Relaxed structures: TaNbP4

Films of TaNbP4 with (010) faces were cut to different thicknesses. Each has the bulk's composition, and bare surfaces. Indices refer to the conventional cell of the ordered crystal (Cm). The in-plane lattice was held at the bulk's, and all atoms relaxed.

TaNbP4 (Cm), relaxed in PBEsol (VASP):
{"group": "Cm", "cell": {"a": 8.822, "b": 3.245, "c": 7.479, "beta": 119.1}, "sites": [["Nb", "2a", 0.1596, 0, 0.1998], ["P", "2a", 0.0967, 0.5, 0.898], ["P", "2a", 0.134, 0, 0.5257], ["P", "2a", 0.3662, 0.5, 0.4746], ["P", "2a", 0.4034, 0, 0.102], ["Ta", "2a", 0.3401, 0.5, 0.7999]]}

The (010) surface of TaNbP4 (Cm), 4.9 Å film, relaxed in PBEsol (VASP):
18
Lattice="8.3421 0.0082 0 -2.867 6.907 0 0 0 16.2458" pbc="T T F"
P 4.93 0.763 6.48
P 0.528 6.146 6.528
P 0.338 1.52 6.65
Ta 4.165 3.145 6.62
Nb 1.326 3.759 6.572
P 5.131 5.401 6.619
Nb 6.871 0.35 8.123
P 2.366 2.074 8.123
P 6.064 2.781 8.123
P -0.536 4.157 8.123
P 3.091 4.841 8.123
Ta -1.417 6.567 8.123
P 0.338 1.52 9.596
Ta 4.165 3.145 9.626
P 5.131 5.401 9.627
Nb 1.326 3.759 9.673
P 0.528 6.146 9.718
P 4.93 0.763 9.766

The (010) surface of TaNbP4 (Cm), 6.5 Å film, relaxed in PBEsol (VASP):
24
Lattice="8.3421 0.0082 0 -2.867 6.907 0 0 0 17.8688" pbc="T T F"
P 4.922 0.771 6.479
P 0.531 6.136 6.522
P 0.366 1.551 6.595
Nb 1.312 3.771 6.642
P 5.132 5.357 6.597
Ta 4.178 3.137 6.704
Nb 6.901 0.33 8.041
Ta -1.441 6.589 8.044
P 2.386 2.073 8.137
P -0.568 4.167 8.14
P 3.056 4.849 8.142
P 6.074 2.762 8.159
P 5.037 0.717 9.729
P 0.319 1.391 9.726
P 5.124 5.53 9.732
P 0.469 6.211 9.71
Ta 4.164 3.139 9.824
Nb 1.297 3.779 9.828
Nb 6.917 0.322 11.226
Ta -1.427 6.586 11.165
P 2.394 1.9 11.272
P 6.135 2.687 11.347
P 3.103 5.009 11.274
P -0.682 4.22 11.39

The (010) surface of TaNbP4 (Cm), 8.1 Å film, relaxed in PBEsol (VASP):
30
Lattice="8.3421 0.0082 0 -2.867 6.907 0 0 0 19.4917" pbc="T T F"
P 4.924 0.77 6.47
P 0.53 6.144 6.521
P 0.336 1.525 6.61
Nb 1.29 3.76 6.627
P 5.154 5.386 6.605
Ta 4.2 3.148 6.685
Nb 6.89 0.319 8.077
P 2.415 2.059 8.091
P 6.092 2.74 8.139
P -0.584 4.182 8.127
P 3.034 4.856 8.096
Ta -1.424 6.595 8.086
P 5.004 0.718 9.746
P 0.272 1.354 9.746
Ta 4.158 3.163 9.746
Nb 1.323 3.754 9.746
P 5.185 5.569 9.746
P 0.472 6.203 9.746
Nb 6.89 0.319 11.415
P 2.415 2.059 11.4
P 6.092 2.74 11.353
P -0.584 4.182 11.365
P 3.034 4.856 11.395
Ta -1.424 6.595 11.405
Ta 4.2 3.148 12.807
P 0.336 1.525 12.882
Nb 1.29 3.76 12.865
P 5.154 5.386 12.887
P 4.924 0.77 13.022
P 0.53 6.144 12.971

The (010) surface of TaNbP4 (Cm), 9.7 Å film, relaxed in PBEsol (VASP):
36
Lattice="8.3421 0.0082 0 -2.867 6.907 0 0 0 21.1146" pbc="T T F"
P 4.929 0.79 6.468
P 0.543 6.142 6.523
P 0.332 1.53 6.616
Nb 1.289 3.753 6.639
P 5.168 5.377 6.608
Ta 4.192 3.165 6.686
Nb 6.884 0.316 8.072
P 2.431 2.065 8.109
P 6.082 2.737 8.137
P -0.588 4.178 8.133
P 3.015 4.851 8.119
Ta -1.413 6.595 8.076
P 4.989 0.734 9.736
P 0.259 1.37 9.708
P 5.208 5.544 9.71
P 0.484 6.178 9.74
Ta 4.169 3.165 9.781
Nb 1.304 3.748 9.777
Nb 6.909 0.298 11.337
Ta -1.436 6.614 11.334
P 2.47 2.087 11.404
P 6.088 2.729 11.374
P -0.615 4.183 11.379
P 2.996 4.827 11.407
P 5.017 0.729 12.982
P 0.278 1.394 12.995
Ta 4.191 3.145 13.038
Nb 1.279 3.765 13.043
P 5.169 5.523 13.006
P 0.477 6.186 12.978
Ta -1.413 6.614 14.429
Nb 6.894 0.304 14.476
P 2.431 1.919 14.507
P 3.069 4.988 14.499
P 6.147 2.692 14.592
P -0.675 4.24 14.647
